Relaxed structures: TiIrRhGa

In TiIrRhGa, one Ti atom in 8 was replaced by Cr, Zr or W. All runs used one cell of 32 atoms, in which the atoms and the lattice relaxed.

TiIrRhGa (I-4m2), relaxed in PBEsol:
{"group": "I-4m2", "cell": {"a": 4.06, "c": 6.786}, "sites": [["Ga", "2b", 0, 0, 0.5], ["Ir", "2d", 0, 0.5, 0.75], ["Rh", "2c", 0, 0.5, 0.25], ["Ti", "2a", 0, 0, 0]]}

Cr substituting for Ti in TiIrRhGa (I-4m2), 1 in 8, spin-polarized, relaxed in PBEsol:
{"group": "I-4m2", "cell": {"a": 8.11, "c": 13.534}, "sites": [["Cr", "2a", 0, 0, 0], ["Ga", "2c", 0, 0.5, 0.25], ["Ga", "2d", 0, 0.5, 0.75], ["Ga", "4e", 0, 0, 0.2508], ["Ga", "8g", 0.2469, 0.2469, 0], ["Ir", "8i", 0, 0.248, 0.8754], ["Ir", "8i", 0, 0.2496, 0.3755], ["Rh", "8i", 0, 0.2489, 0.1254], ["Rh", "8i", 0, 0.2502, 0.6239], ["Ti", "2b", 0, 0, 0.5], ["Ti", "4f", 0, 0.5, 0.0002], ["Ti", "8h", 0.2495, 0.2505, 0.75]]}

Cr substituting for Ti in TiIrRhGa (I-4m2), 1 in 8, spin-polarized, relaxed in r2SCAN:
{"group": "I-4m2", "cell": {"a": 8.176, "c": 13.507}, "sites": [["Cr", "2a", 0, 0, 0], ["Ga", "2c", 0, 0.5, 0.25], ["Ga", "2d", 0, 0.5, 0.75], ["Ga", "4e", 0, 0, 0.2506], ["Ga", "8g", 0.247, 0.247, 0], ["Ir", "8i", 0, 0.2489, 0.8748], ["Ir", "8i", 0, 0.2495, 0.3754], ["Rh", "8i", 0, 0.2492, 0.1259], ["Rh", "8i", 0, 0.2499, 0.6239], ["Ti", "2b", 0, 0, 0.5], ["Ti", "4f", 0, 0.5, 0.0002], ["Ti", "8h", 0.2495, 0.2505, 0.75]]}

Zr substituting for Ti in TiIrRhGa (I-4m2), 1 in 8, relaxed in PBEsol:
{"group": "I-4m2", "cell": {"a": 8.153, "c": 13.638}, "sites": [["Ga", "2c", 0, 0.5, 0.25], ["Ga", "2d", 0, 0.5, 0.75], ["Ga", "4e", 0, 0, 0.2501], ["Ga", "8g", 0.2475, 0.2475, 0.5], ["Ir", "8i", 0, 0.2498, 0.3749], ["Ir", "8i", 0, 0.2547, 0.8718], ["Rh", "8i", 0, 0.2493, 0.6253], ["Rh", "8i", 0, 0.2537, 0.1282], ["Ti", "2b", 0, 0, 0.5], ["Ti", "4f", 0, 0.5, 0.5001], ["Ti", "8h", 0.2498, 0.2502, 0.25], ["Zr", "2a", 0, 0, 0]]}

Zr substituting for Ti in TiIrRhGa (I-4m2), 1 in 8, relaxed in r2SCAN:
{"group": "I-4m2", "cell": {"a": 8.213, "c": 13.624}, "sites": [["Ga", "2c", 0, 0.5, 0.25], ["Ga", "2d", 0, 0.5, 0.75], ["Ga", "4e", 0, 0, 0.2503], ["Ga", "8g", 0.2474, 0.2474, 0.5], ["Ir", "8i", 0, 0.2499, 0.375], ["Ir", "8i", 0, 0.2548, 0.8716], ["Rh", "8i", 0, 0.2494, 0.6253], ["Rh", "8i", 0, 0.2538, 0.1284], ["Ti", "2b", 0, 0, 0.5], ["Ti", "4f", 0, 0.5, 0.5002], ["Ti", "8h", 0.2498, 0.2502, 0.25], ["Zr", "2a", 0, 0, 0]]}

W substituting for Ti in TiIrRhGa (I-4m2), 1 in 8, relaxed in PBEsol:
{"group": "I-4m2", "cell": {"a": 8.057, "c": 13.841}, "sites": [["Ga", "2c", 0, 0.5, 0.25], ["Ga", "2d", 0, 0.5, 0.75], ["Ga", "4e", 0, 0, 0.2528], ["Ga", "8g", 0.2484, 0.2484, 0.5], ["Ir", "8i", 0, 0.2473, 0.8762], ["Ir", "8i", 0, 0.2504, 0.3751], ["Rh", "8i", 0, 0.2495, 0.1259], ["Rh", "8i", 0, 0.2519, 0.6248], ["Ti", "2b", 0, 0, 0.5], ["Ti", "4f", 0, 0.5, 0.0003], ["Ti", "8h", 0.2494, 0.2506, 0.75], ["W", "2a", 0, 0, 0]]}

W substituting for Ti in TiIrRhGa (I-4m2), 1 in 8, relaxed in r2SCAN:
{"group": "I-4m2", "cell": {"a": 8.112, "c": 13.835}, "sites": [["Ga", "2c", 0, 0.5, 0.25], ["Ga", "2d", 0, 0.5, 0.75], ["Ga", "4e", 0, 0, 0.253], ["Ga", "8g", 0.2483, 0.2483, 0.5], ["Ir", "8i", 0, 0.247, 0.8765], ["Ir", "8i", 0, 0.2504, 0.375], ["Rh", "8i", 0, 0.2493, 0.1258], ["Rh", "8i", 0, 0.2519, 0.6248], ["Ti", "2b", 0, 0, 0.5], ["Ti", "4f", 0, 0.5, 0.0004], ["Ti", "8h", 0.2493, 0.2507, 0.75], ["W", "2a", 0, 0, 0]]}

W substituting for Ti in TiIrRhGa (I-4m2), 1 in 8, relaxed in HSE06:
{"group": "I-4m2", "cell": {"a": 8.109, "c": 13.734}, "sites": [["Ga", "2c", 0, 0.5, 0.25], ["Ga", "2d", 0, 0.5, 0.75], ["Ga", "4e", 0, 0, 0.253], ["Ga", "8g", 0.2483, 0.2483, 0.5], ["Ir", "8i", 0, 0.247, 0.8764], ["Ir", "8i", 0, 0.2504, 0.3749], ["Rh", "8i", 0, 0.2492, 0.1259], ["Rh", "8i", 0, 0.2517, 0.6247], ["Ti", "2b", 0, 0, 0.5], ["Ti", "4f", 0, 0.5, 0.0004], ["Ti", "8h", 0.2493, 0.2507, 0.75], ["W", "2a", 0, 0, 0]]}
